Computed properties of Ta4NbCrN6 (Cm)

This crystal was derived from Ta4NbMoN6 (Cm; itself made from TaN by substitution) by replacing Mo by Cr.

Method
Structure relaxed by r2SCAN in the program VASP. Relaxed separately: PBEsol (VASP) and the machine-learned potential MACE-MPA-0.

Computing times, on virtual CPUs of a shared Intel Xeon server
Method | k-points | One run
r2SCAN (VASP) | 7×7×7 | 5.5 min on 12 CPUs
PBEsol (VASP) | 7×7×7 | 4.4 min on 6 CPUs
rSCAN (VASP) | 7×7×7 | 9.7 min on 6 CPUs
MACE-MPA-0 | n/a | under 1 s on 1 CPU
One run is the wall time to compute the 12-atom cell from scratch, at fixed geometry with those k-points, plus any analysis of its bands, orbitals and charges, which differs between methods.

r2SCAN tends to overstate a metal's moments. The density of states is a broadened average over interpolated bands, and can be 20% or more from the value at the Fermi level itself. The spins were started parallel, and another order may lie lower.

Structure
The crystal is monoclinic (Cm). Its primitive cell in extended XYZ format, in Å:
12
Lattice="-5.1876 -2.8879 -0.0271 -5.1876 2.8879 -0.0271 2.5703 0 -4.5066" pbc="T T T"
N -2.033 1.485 -4.493
N -1.592 1.432 -1.762
N -4.189 -1.441 -2.766
N -2.033 -1.485 -4.493
N -1.592 -1.432 -1.762
N -4.189 1.441 -2.766
Nb -2.604 0 -3.065
Cr -5.261 0 -1.735
Ta -5.205 -1.446 -4.525
Ta -7.775 0 -3.01
Ta -5.205 1.446 -4.525
Ta -0.01 0 -1.475

Properties
Property | Method and value
Formation energy (eV/atom) | r2SCAN gives −1.165, PBEsol gives −1.152, MACE-MPA-0 gives −0.869
Spin moment per atom (μB) | r2SCAN gives 0.16, PBEsol gives 0.10
Volume per atom (Å³) | r2SCAN gives 11.29, PBEsol gives 10.89, MACE-MPA-0 gives 11.03
Bulk modulus (GPa) | MACE-MPA-0 gives 281
Density of states within 0.4 eV of E_F (states/eV per atom) | r2SCAN gives 0.22, PBEsol gives 0.34

It has no band gap in r2SCAN, and the states at the Fermi level are mainly Ta d and Cr d.

Stability
At 0 K, MACE-MPA-0 finds no imaginary vibration in a supercell of 24 atoms.